Relaxed structures: Hf2ZrS5Se

In Hf2ZrS5Se, a fraction x of the S atoms was replaced by Te. Every composition used one cell of 9 atoms with 5 of these sites, and the atoms and the lattice relaxed.

Hf2ZrS5Se (Cm), relaxed in r2SCAN+D3(BJ) (our DFT code):
{"group": "Cm", "cell": {"a": 13.469, "b": 3.664, "c": 8.687, "beta": 105.02}, "sites": [["Hf", "2a", 0.1659, 0.5, 0.3384], ["Hf", "2a", 0.3328, 0, 0.6669], ["S", "2a", 0.0225, 0.5, 0.8061], ["S", "2a", 0.1411, 0, 0.5258], ["S", "2a", 0.306, 0.5, 0.8556], ["S", "2a", 0.3574, 0.5, 0.4774], ["S", "2a", 0.4761, 0, 0.195], ["Se", "2a", 0.2005, 0, 0.1351], ["Zr", "2a", 0.4976, 0.5, 0.9997]]}

Hf2ZrS5Se (Cm), relaxed in rVV10 (our DFT code):
{"group": "Cm", "cell": {"a": 13.469, "b": 3.701, "c": 8.719, "beta": 104.34}, "sites": [["Hf", "2a", 0.165, 0.5, 0.3389], ["Hf", "2a", 0.3333, 0, 0.6667], ["S", "2a", 0.0241, 0.5, 0.8051], ["S", "2a", 0.1398, 0, 0.5279], ["S", "2a", 0.305, 0.5, 0.8569], ["S", "2a", 0.3585, 0.5, 0.4756], ["S", "2a", 0.4744, 0, 0.1958], ["Se", "2a", 0.2022, 0, 0.1333], ["Zr", "2a", 0.4976, 0.5, 0.9997]]}

Hf2ZrS5Se (Cm), relaxed in BEEF-vdW (VASP):
{"group": "Cm", "cell": {"a": 14.222, "b": 3.687, "c": 9.006, "beta": 108.22}, "sites": [["Hf", "2a", 0.1661, 0.5, 0.338], ["Hf", "2a", 0.3326, 0, 0.6673], ["S", "2a", 0.0174, 0.5, 0.8111], ["S", "2a", 0.146, 0, 0.5202], ["S", "2a", 0.3106, 0.5, 0.8512], ["S", "2a", 0.3527, 0.5, 0.483], ["S", "2a", 0.4811, 0, 0.1904], ["Se", "2a", 0.196, 0, 0.139], ["Zr", "2a", 0.4975, 0.5, 0.9999]]}

Hf2ZrS5Se (Cm), relaxed in r2SCAN+D3(BJ)-ATM (our DFT code):
{"group": "Cm", "cell": {"a": 13.55, "b": 3.668, "c": 8.723, "beta": 105.35}, "sites": [["Hf", "2a", 0.166, 0.5, 0.3382], ["Hf", "2a", 0.3327, 0, 0.667], ["S", "2a", 0.0218, 0.5, 0.8068], ["S", "2a", 0.1418, 0, 0.525], ["S", "2a", 0.3066, 0.5, 0.8551], ["S", "2a", 0.3568, 0.5, 0.4782], ["S", "2a", 0.4768, 0, 0.1944], ["Se", "2a", 0.1999, 0, 0.1356], ["Zr", "2a", 0.4975, 0.5, 0.9997]]}

Hf2ZrS5Se (Cm), relaxed in HSE06+D3(BJ) (our DFT code):
{"group": "Cm", "cell": {"a": 13.076, "b": 3.624, "c": 8.494, "beta": 103.73}, "sites": [["Hf", "2a", 0.165, 0.5, 0.3386], ["Hf", "2a", 0.3335, 0, 0.6663], ["S", "2a", 0.0265, 0.5, 0.8039], ["S", "2a", 0.1379, 0, 0.5306], ["S", "2a", 0.3034, 0.5, 0.8589], ["S", "2a", 0.3607, 0.5, 0.4728], ["S", "2a", 0.4722, 0, 0.1974], ["Se", "2a", 0.2033, 0, 0.1318], ["Zr", "2a", 0.4976, 0.5, 0.9997]]}

Hf2ZrS5Se (Cm), relaxed in optB88-vdW (CP2K):
{"group": "Cm", "cell": {"a": 13.374, "b": 3.658, "c": 8.634, "beta": 104.6}, "sites": [["Hf", "2a", 0.1648, 0.5, 0.339], ["Hf", "2a", 0.3338, 0, 0.6664], ["S", "2a", 0.024, 0.5, 0.8041], ["S", "2a", 0.1402, 0, 0.5285], ["S", "2a", 0.3048, 0.5, 0.856], ["S", "2a", 0.3585, 0.5, 0.4754], ["S", "2a", 0.4744, 0, 0.197], ["Se", "2a", 0.2022, 0, 0.134], ["Zr", "2a", 0.4973, 0.5, 0.9997]]}

Hf2ZrTeS4Se (Cm), relaxed in r2SCAN+D3(BJ) (our DFT code):
{"group": "Cm", "cell": {"a": 14.187, "b": 3.715, "c": 8.823, "beta": 106.21}, "sites": [["Hf", "2a", 0.1732, 0.5, 0.3414], ["Hf", "2a", 0.333, 0, 0.6674], ["S", "2a", 0.0172, 0.5, 0.7993], ["S", "2a", 0.1509, 0, 0.5252], ["S", "2a", 0.3133, 0.5, 0.8517], ["S", "2a", 0.354, 0.5, 0.4792], ["Se", "2a", 0.1943, 0, 0.134], ["Te", "2a", 0.4627, 0, 0.2143], ["Zr", "2a", 0.0015, 0, 0.9875]]}

Hf2ZrTeS4Se (Cm), relaxed in rVV10 (our DFT code):
{"group": "Cm", "cell": {"a": 14.203, "b": 3.751, "c": 8.831, "beta": 105.43}, "sites": [["Hf", "2a", 0.1729, 0.5, 0.3421], ["Hf", "2a", 0.3325, 0, 0.6686], ["S", "2a", 0.0183, 0.5, 0.7962], ["S", "2a", 0.1492, 0, 0.5275], ["S", "2a", 0.3125, 0.5, 0.8548], ["S", "2a", 0.3545, 0.5, 0.4778], ["Se", "2a", 0.196, 0, 0.1312], ["Te", "2a", 0.4612, 0, 0.2155], ["Zr", "2a", 0.0027, 0, 0.9863]]}

Hf2ZrTeS4Se (Cm), relaxed in BEEF-vdW (VASP):
{"group": "Cm", "cell": {"a": 14.819, "b": 3.735, "c": 9.107, "beta": 108.81}, "sites": [["Hf", "2a", 0.1662, 0.5, 0.3331], ["Hf", "2a", 0.3263, 0, 0.6583], ["S", "2a", 0.1491, 0, 0.5181], ["S", "2a", 0.1836, 0, 0.154], ["S", "2a", 0.3452, 0.5, 0.4794], ["S", "2a", 0.4864, 0, 0.1949], ["Se", "2a", 0.3095, 0.5, 0.863], ["Te", "2a", 0.0343, 0.5, 0.7883], ["Zr", "2a", 0.4993, 0.5, 0.0109]]}

Hf2ZrTeS4Se (Cm), relaxed in HSE06+D3(BJ) (our DFT code):
{"group": "Cm", "cell": {"a": 13.685, "b": 3.671, "c": 8.583, "beta": 104.6}, "sites": [["Hf", "2a", 0.1721, 0.5, 0.3414], ["Hf", "2a", 0.3322, 0, 0.6687], ["S", "2a", 0.0215, 0.5, 0.7936], ["S", "2a", 0.1459, 0, 0.5301], ["S", "2a", 0.3104, 0.5, 0.8584], ["S", "2a", 0.3571, 0.5, 0.4763], ["Se", "2a", 0.1988, 0, 0.1303], ["Te", "2a", 0.4589, 0, 0.2151], ["Zr", "2a", 0.0031, 0, 0.9861]]}

Hf2ZrTe3S2Se (Cm), relaxed in rVV10 (our DFT code):
{"group": "Cm", "cell": {"a": 14.454, "b": 3.846, "c": 9.746, "beta": 109.66}, "sites": [["Hf", "2a", 0.1725, 0.5, 0.333], ["Hf", "2a", 0.333, 0, 0.6664], ["S", "2a", 0.0153, 0.5, 0.83], ["S", "2a", 0.1534, 0, 0.4961], ["Se", "2a", 0.1952, 0, 0.146], ["Te", "2a", 0.2826, 0.5, 0.8528], ["Te", "2a", 0.3856, 0.5, 0.481], ["Te", "2a", 0.4609, 0, 0.1991], ["Zr", "2a", 0.0014, 0, 0.9956]]}

Hf2ZrTe3S2Se (Cm), relaxed in BEEF-vdW (VASP):
{"group": "Cm", "cell": {"a": 15.062, "b": 3.831, "c": 10.077, "beta": 112.95}, "sites": [["Hf", "2a", 0.1657, 0.5, 0.3349], ["Hf", "2a", 0.3277, 0, 0.6667], ["S", "2a", 0.3425, 0.5, 0.5092], ["S", "2a", 0.4882, 0, 0.1625], ["Se", "2a", 0.3091, 0.5, 0.8466], ["Te", "2a", 0.0357, 0.5, 0.8062], ["Te", "2a", 0.1184, 0, 0.5134], ["Te", "2a", 0.213, 0, 0.1579], ["Zr", "2a", 0.4997, 0.5, 0.0025]]}

Hf2ZrTe3S2Se (Cm), relaxed in r2SCAN+D3(BJ)-ATM (our DFT code):
{"group": "Cm", "cell": {"a": 14.548, "b": 3.83, "c": 9.719, "beta": 110.36}, "sites": [["Hf", "2a", 0.1664, 0.5, 0.3344], ["Hf", "2a", 0.3272, 0, 0.6675], ["S", "2a", 0.3442, 0.5, 0.5052], ["S", "2a", 0.4867, 0, 0.1677], ["Se", "2a", 0.3077, 0.5, 0.8524], ["Te", "2a", 0.0363, 0.5, 0.801], ["Te", "2a", 0.1175, 0, 0.5183], ["Te", "2a", 0.2143, 0, 0.1505], ["Zr", "2a", 0.4997, 0.5, 0.0031]]}

Hf2ZrTe3S2Se (Cm), relaxed in HSE06+D3(BJ) (our DFT code):
{"group": "Cm", "cell": {"a": 13.928, "b": 3.765, "c": 9.294, "beta": 108.03}, "sites": [["Hf", "2a", 0.1716, 0.5, 0.3338], ["Hf", "2a", 0.3326, 0, 0.6667], ["S", "2a", 0.0186, 0.5, 0.8223], ["S", "2a", 0.1497, 0, 0.5035], ["Se", "2a", 0.1972, 0, 0.1424], ["Te", "2a", 0.2832, 0.5, 0.8613], ["Te", "2a", 0.3854, 0.5, 0.4744], ["Te", "2a", 0.4594, 0, 0.2016], ["Zr", "2a", 0.0022, 0, 0.994]]}

Hf2ZrTe3S2Se (Cm), relaxed in optB88-vdW (CP2K):
{"group": "Cm", "cell": {"a": 14.49, "b": 3.824, "c": 9.844, "beta": 110.99}, "sites": [["Hf", "2a", 0.1664, 0.5, 0.3338], ["Hf", "2a", 0.3265, 0, 0.668], ["S", "2a", 0.3451, 0.5, 0.5082], ["S", "2a", 0.4855, 0, 0.165], ["Se", "2a", 0.3055, 0.5, 0.8512], ["Te", "2a", 0.0385, 0.5, 0.8024], ["Te", "2a", 0.1133, 0, 0.5136], ["Te", "2a", 0.2187, 0, 0.1544], ["Zr", "2a", 0.0006, 0, 0.0033]]}

Hf2ZrTe4SSe (Cm), relaxed in r2SCAN+D3(BJ) (our DFT code):
{"group": "Cm", "cell": {"a": 14.883, "b": 3.86, "c": 9.476, "beta": 107.88}, "sites": [["Hf", "2a", 0.167, 0.5, 0.3376], ["Hf", "2a", 0.3253, 0, 0.6614], ["S", "2a", 0.1538, 0, 0.5092], ["Se", "2a", 0.1882, 0, 0.1505], ["Te", "2a", 0.0308, 0.5, 0.796], ["Te", "2a", 0.2969, 0.5, 0.8661], ["Te", "2a", 0.3681, 0.5, 0.4665], ["Te", "2a", 0.4662, 0, 0.2078], ["Zr", "2a", 0.0037, 0, 0.0048]]}

Hf2ZrTe4SSe (Cm), relaxed in rVV10 (our DFT code):
{"group": "Cm", "cell": {"a": 14.902, "b": 3.886, "c": 9.535, "beta": 107.4}, "sites": [["Hf", "2a", 0.1668, 0.5, 0.3379], ["Hf", "2a", 0.324, 0, 0.6621], ["S", "2a", 0.152, 0, 0.5102], ["Se", "2a", 0.1903, 0, 0.149], ["Te", "2a", 0.0324, 0.5, 0.793], ["Te", "2a", 0.2955, 0.5, 0.8694], ["Te", "2a", 0.3698, 0.5, 0.4663], ["Te", "2a", 0.4643, 0, 0.2077], ["Zr", "2a", 0.0049, 0, 0.0043]]}

Hf2ZrTe4SSe (Cm), relaxed in BEEF-vdW (VASP):
{"group": "Cm", "cell": {"a": 15.58, "b": 3.868, "c": 9.819, "beta": 110.62}, "sites": [["Hf", "2a", 0.1738, 0.5, 0.34], ["Hf", "2a", 0.333, 0, 0.6626], ["S", "2a", 0.3423, 0.5, 0.4949], ["Se", "2a", 0.3155, 0.5, 0.8463], ["Te", "2a", 0.0308, 0.5, 0.7938], ["Te", "2a", 0.1346, 0, 0.531], ["Te", "2a", 0.2002, 0, 0.1404], ["Te", "2a", 0.4724, 0, 0.1973], ["Zr", "2a", 0.4975, 0.5, 0.9936]]}

Hf2ZrTe4SSe (Cm), relaxed in r2SCAN+D3(BJ)-ATM (our DFT code):
{"group": "Cm", "cell": {"a": 14.976, "b": 3.867, "c": 9.516, "beta": 108.18}, "sites": [["Hf", "2a", 0.1671, 0.5, 0.3375], ["Hf", "2a", 0.3255, 0, 0.6612], ["S", "2a", 0.1547, 0, 0.5085], ["Se", "2a", 0.1873, 0, 0.151], ["Te", "2a", 0.0302, 0.5, 0.7974], ["Te", "2a", 0.2974, 0.5, 0.8649], ["Te", "2a", 0.3675, 0.5, 0.4668], ["Te", "2a", 0.4669, 0, 0.2078], ["Zr", "2a", 0.0034, 0, 0.0051]]}

Hf2ZrTe4SSe (Cm), relaxed in HSE06+D3(BJ) (our DFT code):
{"group": "Cm", "cell": {"a": 14.294, "b": 3.784, "c": 9.15, "beta": 106.32}, "sites": [["Hf", "2a", 0.1664, 0.5, 0.338], ["Hf", "2a", 0.3247, 0, 0.6637], ["S", "2a", 0.1483, 0, 0.5153], ["Se", "2a", 0.1931, 0, 0.1456], ["Te", "2a", 0.0357, 0.5, 0.7878], ["Te", "2a", 0.2934, 0.5, 0.8754], ["Te", "2a", 0.3722, 0.5, 0.4629], ["Te", "2a", 0.4614, 0, 0.2091], ["Zr", "2a", 0.0048, 0, 0.0023]]}

Hf2ZrTe5Se (Cm), relaxed in rVV10 (our DFT code):
{"group": "Cm", "cell": {"a": 15.078, "b": 3.968, "c": 9.637, "beta": 107.15}, "sites": [["Hf", "2a", 0.1666, 0.5, 0.3244], ["Hf", "2a", 0.3343, 0, 0.6665], ["Se", "2a", 0.1901, 0, 0.1476], ["Te", "2a", 0.0357, 0.5, 0.798], ["Te", "2a", 0.1348, 0, 0.53], ["Te", "2a", 0.3015, 0.5, 0.8674], ["Te", "2a", 0.366, 0.5, 0.464], ["Te", "2a", 0.4654, 0, 0.2], ["Zr", "2a", 0.0054, 0, 0.0021]]}

Hf2ZrTe5Se (Cm), relaxed in BEEF-vdW (VASP):
{"group": "Cm", "cell": {"a": 15.627, "b": 3.949, "c": 9.852, "beta": 109.79}, "sites": [["Hf", "2a", 0.1649, 0.5, 0.3352], ["Hf", "2a", 0.334, 0, 0.6739], ["Se", "2a", 0.3144, 0.5, 0.846], ["Te", "2a", 0.0305, 0.5, 0.8039], ["Te", "2a", 0.1379, 0, 0.5332], ["Te", "2a", 0.1941, 0, 0.1396], ["Te", "2a", 0.3611, 0.5, 0.4726], ["Te", "2a", 0.468, 0, 0.1976], ["Zr", "2a", 0.4952, 0.5, 0.998]]}

Hf2ZrTe5Se (Cm), relaxed in r2SCAN+D3(BJ)-ATM (our DFT code):
{"group": "Cm", "cell": {"a": 15.129, "b": 3.945, "c": 9.624, "beta": 107.78}, "sites": [["Hf", "2a", 0.1665, 0.5, 0.3258], ["Hf", "2a", 0.3346, 0, 0.6653], ["Se", "2a", 0.1874, 0, 0.1511], ["Te", "2a", 0.0336, 0.5, 0.8001], ["Te", "2a", 0.1371, 0, 0.5288], ["Te", "2a", 0.304, 0.5, 0.8636], ["Te", "2a", 0.3638, 0.5, 0.4651], ["Te", "2a", 0.4679, 0, 0.1981], ["Zr", "2a", 0.0051, 0, 0.002]]}

Hf2ZrTe5Se (Cm), relaxed in HSE06+D3(BJ) (our DFT code):
{"group": "Cm", "cell": {"a": 14.44, "b": 3.851, "c": 9.256, "beta": 106.19}, "sites": [["Hf", "2a", 0.1672, 0.5, 0.3245], ["Hf", "2a", 0.3339, 0, 0.6671], ["Se", "2a", 0.1933, 0, 0.1424], ["Te", "2a", 0.0387, 0.5, 0.7945], ["Te", "2a", 0.1315, 0, 0.533], ["Te", "2a", 0.2983, 0.5, 0.8724], ["Te", "2a", 0.3696, 0.5, 0.4612], ["Te", "2a", 0.4626, 0, 0.2032], ["Zr", "2a", 0.0049, 0, 0.0017]]}

Hf2ZrTe5Se (Cm), relaxed in optB88-vdW (CP2K):
{"group": "Cm", "cell": {"a": 15.231, "b": 3.959, "c": 9.682, "beta": 107.97}, "sites": [["Hf", "2a", 0.1661, 0.5, 0.3244], ["Hf", "2a", 0.3347, 0, 0.6659], ["Se", "2a", 0.1882, 0, 0.1504], ["Te", "2a", 0.0342, 0.5, 0.8003], ["Te", "2a", 0.1368, 0, 0.5288], ["Te", "2a", 0.3035, 0.5, 0.8646], ["Te", "2a", 0.364, 0.5, 0.4648], ["Te", "2a", 0.4673, 0, 0.1985], ["Zr", "2a", 0.0051, 0, 0.0022]]}
